Tetragonal PrLa3MnPt from first principles

The starting structure is that of MgLa4Ir (F-43m), with the La on one of its sites replaced by Pr, Mg replaced by Mn, and Ir replaced by Pt.

VASP relaxed the atoms and the lattice in PBE, with PBE PAW potentials (Mn_pv, La, Pr_3, Pt), a 520 eV cutoff, Gaussian smearing of 0.1 eV and 3×3×3 k-points along the computed cell's own vectors. The spins are collinear and spin–orbit coupling is left out, so no moment has an orbital part. An atom's moment is the part within a sphere round it, so the atoms' moments needn't add up to the cell's. In a test, such moments on V to Ni lay typically 0.2 to 0.4 μB from measured ordered moments. In a test, a search of spin orders like the one below ended with antiparallel spins for three in four known antiferromagnets, and with parallel ones for seven in eight ferromagnets.

Computing times, on virtual CPUs of a shared server
Method | k-points | Work | Runs | Total CPU time
PBE (VASP) | 3×3×3 | 1 cell of 24 atoms, relaxed | 12 | 17 h
A total includes any relaxation, mostly from another method's geometry, and further runs for band edges, spin states, other properties or references, whose cells and meshes can differ.

The 4f electrons of Pr are frozen in the core, as in Pr³⁺, so no computed moment includes theirs. By Hund's rules the free ion has 3.2 μB, from spin and orbit together, and a crystal's field can lower that. The PBE formation energy is against the pure elements, each relaxed by the same method, and has no fitted corrections. In a test on known compounds, such values lay typically 0.05 eV per atom from measured enthalpies, and over 0.18 in one case of ten. It doesn't show whether the crystal is stable against other compounds.

The crystal is tetragonal (I-4m2). Its 24-atom cell in extended XYZ format, in Å:
24
Lattice="0 7.1316 7.1316 7.0646 0 7.1316 7.0646 7.1316 0" pbc="T T T"
Mn 9.686 9.691 9.691
Mn 9.686 11.704 11.704
Mn 11.508 11.704 9.691
Mn 11.508 9.691 11.704
La 7.065 4.468 7.132
La 3.532 3.566 6.342
La 7.065 9.795 7.132
La 3.532 0.79 3.566
La 6.531 3.566 3.566
La 7.065 7.132 9.795
La 0.533 3.566 3.566
La 9.7 7.132 7.132
La 3.532 3.566 0.79
La 4.429 7.132 7.132
La 3.532 6.342 3.566
La 7.065 7.132 4.468
Pr 12.687 8.563 8.563
Pr 8.507 8.563 12.832
Pr 12.687 12.832 12.832
Pr 8.507 12.832 8.563
Pt 1.528 5.589 5.589
Pt 5.537 5.589 1.543
Pt 5.537 1.543 5.589
Pt 1.528 1.543 1.543

Spin moments in μB, without the 4f electrons of Pr, in the same order of atoms:
PBE: −3.68 −3.68 3.68 3.68 0.00 0.00 0.00 0.00 0.11 0.00 −0.11 0.16 0.00 −0.16 0.00 0.00 −0.03 0.03 −0.03 0.03 −0.01 0.01 0.01 −0.01

Net spin moment of the 24-atom cell, without the 4f electrons of Pr: PBE gives 0.01 μB
Formation energy: PBE gives −0.292 eV/atom
Volume: PBE gives 29.94 Å³ per atom

In PBE the state given has antiparallel spins that cancel, and no gap or one of under 0.1 eV. Its spins started with sizes of 4 μB on Mn. The crystal was first relaxed from a start with parallel spins, and two other patterns of signs were then tried at that geometry. The lower lay 4 meV per atom of Mn below the first state, so it was relaxed in its turn and is the one given. The first had parallel spins, with a net moment of 13.45 μB for this cell. So small a difference leaves the true order open. The relaxation kept the symmetry of the atoms and their starting spins. Any distortions of under 0.02 Å were then averaged out. The crystal started in the space group F-43m and ended in I-4m2. That change may belong to this one state at 0 K, and need not be seen in a sample.